Crystal record: TlSiO3 (P-31m)

This crystal was modelled from InGeO3 (P-31m) by replacing Ge by Si, then replacing In by Tl.

Method
Our DFT code relaxed the cell in HSE06, with our DFT code's soft PAW datasets, plane waves to 420 eV, Gaussian smearing of 0.1 eV. That geometry also served for r2SCAN+D3(BJ) (GPAW). A copy was also relaxed with r2SCAN (our DFT code) and the machine-learned potential SevenNet-0.

Computing times, on virtual CPUs of a shared AMD EPYC server
Method | k-points | One run
HSE06 (our DFT code) | 7×7×6 | 90 s on 6 CPUs
HSE06 (VASP) | 3×3×3 | not given
r2SCAN (our DFT code) | 7×7×6 | 43 s on 1 CPU
r2SCAN+D3(BJ) (GPAW) | 7×7×6 | not given
MS-PBEl (VASP) | 7×7×6 | not given
SevenNet-0 | n/a | under 1 s on 1 CPU
One run is the wall time to compute the 10-atom cell from scratch, at fixed geometry with those k-points, plus any analysis of its bands, orbitals and charges, which differs between methods. Semilocal runs correct the energies, forces and stresses of HSE06 (VASP) for a coarse k-mesh, and a single run's time leaves them out.

Spin-orbit coupling is left out of the properties listed below, though the crystal holds Tl.

Properties
Property | Method and value
Band gap (eV) | HSE06 gives 1.01, r2SCAN gives 0.14, r2SCAN+D3(BJ) gives 0.34
Formation energy (eV/atom) | HSE06 gives −1.429, r2SCAN gives −1.568, SevenNet-0 gives −1.433
Volume per atom (Å³) | HSE06 gives 14.45, r2SCAN gives 14.58, SevenNet-0 gives 15.30
Bulk modulus (GPa) | SevenNet-0 gives 70
Shear modulus (GPa) | SevenNet-0 gives 23
Debye temperature from elasticity (K) | SevenNet-0 gives 261
Highest phonon at Γ (cm⁻¹) | SevenNet-0 gives 722

In HSE06 the gap is indirect. PBEsol in our DFT code disagrees on the bulk modulus, giving 97 GPa.

Stability
At 0 K, PBEsol in our DFT code finds no imaginary vibration at the zone centre.

Structure
Trigonal, P-31m (No. 162), with a = 5.350 Å, c = 5.832 Å
O 6k (0, 0.2943, 0.210)
Si 2e (0, 0, 0.298)
Tl 2c (1/3, 2/3, 0)